Relaxed structures: Ti3Ni4Si4

In Ti3Ni4Si4, a fraction x of the Ti atoms was replaced by Zr. Every composition used one cell of 11 atoms with 3 of these sites, and the atoms and the lattice relaxed.

Ti3Ni4Si4 (Immm), relaxed in PBEsol (VASP):
{"group": "Immm", "cell": {"a": 3.692, "b": 6.247, "c": 12.081}, "sites": [["Ni", "8l", 0, 0.3001, 0.323], ["Si", "4h", 0, 0.1943, 0.5], ["Si", "4i", 0, 0, 0.2149], ["Ti", "2a", 0, 0, 0], ["Ti", "4j", 0, 0.5, 0.1228]]}

ZrTi2Ni4Si4 (Immm), relaxed in PBEsol (VASP):
{"group": "Immm", "cell": {"a": 3.702, "b": 6.349, "c": 12.196}, "sites": [["Ni", "8l", 0, 0.3011, 0.3231], ["Si", "4h", 0, 0.1875, 0.5], ["Si", "4i", 0, 0, 0.2202], ["Ti", "4j", 0, 0.5, 0.123], ["Zr", "2a", 0, 0, 0]]}

Zr2TiNi4Si4 (Imm2), relaxed in PBEsol (VASP):
{"group": "Imm2", "cell": {"a": 3.773, "b": 6.341, "c": 12.424}, "sites": [["Ni", "4d", 0, 0.2997, 0.3237], ["Ni", "4d", 0, 0.3026, 0.6775], ["Si", "2a", 0, 0, 0.2193], ["Si", "2a", 0, 0, 0.7858], ["Si", "4d", 0, 0.1909, 0.4967], ["Ti", "2b", 0, 0.5, 0.8742], ["Zr", "2a", 0, 0, 0.0008], ["Zr", "2b", 0, 0.5, 0.1242]]}
